Monoclinic Ga4Al3InAs6Sb2 from first principles

Ga4Al3InAs6Sb2 was built from Ga2Al2As3Sb (Cmm2; itself made from AlAs by substitution) by replacing 25% of the Al by In in an ordered pattern.

Structure relaxed by r2SCAN in the program VASP. Also run on that structure: the hybrid HSE06 (VASP).

Computing times, on virtual CPUs of a shared Intel Xeon server
Method | k-points | One run
r2SCAN (VASP) | 4×4×4 | not given
r2SCAN (GPAW) | 4×4×4 | 4.2 min on 8 CPUs
HSE06 (VASP) | 2×2×2 | not given
One run is the wall time to compute the 16-atom cell from scratch, at fixed geometry with those k-points, plus any analysis of its bands, orbitals and charges, which differs between methods. Semilocal runs correct the energies, forces and stresses of HSE06 (VASP) for a coarse k-mesh, and a single run's time leaves them out.

Spin-orbit coupling is left out of the properties listed below, though the crystal holds Sb. The HSE06 k-mesh is coarse, which can put its gap about 0.1 eV off.

data_Ga4Al3InAs6Sb2
_symmetry_space_group_name_H-M 'Cm'
_symmetry_Int_Tables_number 8
_cell_length_a 14.321
_cell_length_b 8.271
_cell_length_c 8.271
_cell_angle_alpha 90
_cell_angle_beta 125.18
_cell_angle_gamma 90
loop_
_atom_site_label
_atom_site_fract_x
_atom_site_fract_y
_atom_site_fract_z
In1 0.5044 0 0.243
Al1 0.0042 0 0.7449
Al2 0.5052 0 0.7656
Al3 0.0044 0 0.2653
Ga1 0.2455 0.2431 0.7454
Ga2 0.2463 0.2568 0.2458
As1 0.1294 0.2398 0.3795
As2 0.1244 0.2498 0.8748
As3 0.3687 0 0.858
As4 0.8743 0 0.3751
Sb1 0.8754 0 0.8765
Sb2 0.3722 0 0.3807

Band gap (eV): r2SCAN gives 0.60, HSE06 gives 0.95
Formation energy (eV/atom): r2SCAN gives −0.403
Volume per atom (Å³): r2SCAN gives 25.02
Harmonic-mean electron mass (m_e): r2SCAN gives 0.076, HSE06 gives 0.095

In r2SCAN the gap is direct in this ordered cell; the valence edge is mainly As p and Sb p; the conduction edge is mainly As s and Ga s. PBEsol in the program VASP disagrees on the band gap, giving 0.20 eV. N12 typically makes a semiconductor's gap 0.9 eV too narrow. N12 in the program VASP disagrees on the band gap, giving 0.21 eV. The tight-binding model GFN1-xTB has no result, as it failed a test of convergence.

At 0 K, the machine-learned potential PET-MAD-S 1.6 finds no imaginary vibration at the zone centre. Its r2SCAN energy of mixing from Ga2Al2As3Sb and Ga2In2As3Sb in the Cmm2 structure is +6 meV/atom.